Computed properties of Fe3CoPdIr (P3m1)

Fe3CoPdIr was built from Fe3CoPdNi (P3m1; itself made from CoFe by substitution) by replacing Ni by Ir.

Structure relaxed by PBEsol in the program VASP. Also run on that structure: the hybrid HSE06 (our DFT code).

Computing times, on virtual CPUs of a shared AMD EPYC server
Method | k-points | One run
PBEsol (VASP) | 11×11×8 | not given
MS-PBEl (VASP) | 11×11×8 | not given
r2SCAN (our DFT code) | 11×11×8 | 1.7 min on 1 CPU
HSE06 (our DFT code) | 9×9×7 | 85 s on 12 CPUs
HISS (our DFT code) | 9×9×7 | 1.7 min on 12 CPUs
PBEsol+DMFT (w2dynamics) | 14×14×10 | not given
One run is the wall time to compute the 6-atom cell from scratch, at fixed geometry with those k-points, plus any analysis of its bands, orbitals and charges, which differs between methods. DMFT's k-points and times are for primitive cells, which can have fewer atoms, and one run covers its bands and all the iterations of its loop.

The anisotropy is the energy with the spins across an axis, as a mean over such directions, less that with them along it. Here that axis is the crystal's main axis of symmetry. It is the spin-orbit part alone, with no dipolar or shape energy, for a perfectly ordered crystal at 0 K, from the magnetic force theorem on a finer k-mesh than the one listed (in the first method, 18×18×13). In tests on 17 metals, PBEsol gave the measured sign for 16, but came within a factor of two for only 10. HSE06 tends to make a metal's bands too wide and its moments too large, so a GGA is often nearer to measurement. Bulk Fe3CoPdIr was computed with parallel spins. At its relaxed geometry under PBEsol, the lower of two antiparallel starts ends within 15 meV per magnetic atom, so the true order is left open.

Property | PBEsol | HSE06
Formation energy (eV/atom) | 0.105 | n/a
Spin moment per atom (μB) | 1.69 | 2.07
Volume per atom (Å³) | 12.44 | n/a
Magnetocrystalline anisotropy (positive for an easy axis), in meV/atom | −0.289 | n/a

It has no band gap in PBEsol. It has none in HSE06 or HISS either. In our DFT code, PBEsol gives a magnetocrystalline anisotropy (positive for an easy axis) of −0.254 meV/atom. LDA in our DFT code disagrees on the magnetocrystalline anisotropy (positive for an easy axis), giving −0.656 meV/atom. r2SCAN in our DFT code disagrees on the formation energy, giving −0.016 eV/atom. Dynamical mean-field theory (PBEsol+DMFT in w2dynamics; U = 7.3 eV and J = 0.88 eV on Co d; U = 6.6 eV and J = 0.82 eV on Fe d; U = 5.1 eV and J = 0.7 eV on Pd d) describes the paramagnet at 600 K. Such results depend on U and J. The paramagnet is a bad metal, in which d electrons of Fe scatter too strongly to form quasiparticles, so it has no mass enhancement. It has unscreened d moments of up to 2.4 μB.

At 0 K, the machine-learned potential PET-OMat-S finds it unstable, with imaginary vibration in a supercell of 48 atoms (down to 28i cm⁻¹). In PBEsol it is unstable against its elements.

data_Fe3CoPdIr
_symmetry_space_group_name_H-M 'P3m1'
_symmetry_Int_Tables_number 156
_cell_length_a 4.118
_cell_length_b 4.118
_cell_length_c 5.083
_cell_angle_alpha 90
_cell_angle_beta 90
_cell_angle_gamma 120
loop_
_atom_site_label
_atom_site_fract_x
_atom_site_fract_y
_atom_site_fract_z
Fe1 0 0 0.0102
Fe2 0.3333 0.6667 0.8012
Fe3 0.6667 0.3333 0.1733
Co1 0.6667 0.3333 0.7098
Ir1 0.3333 0.6667 0.2866
Pd1 0 0 0.519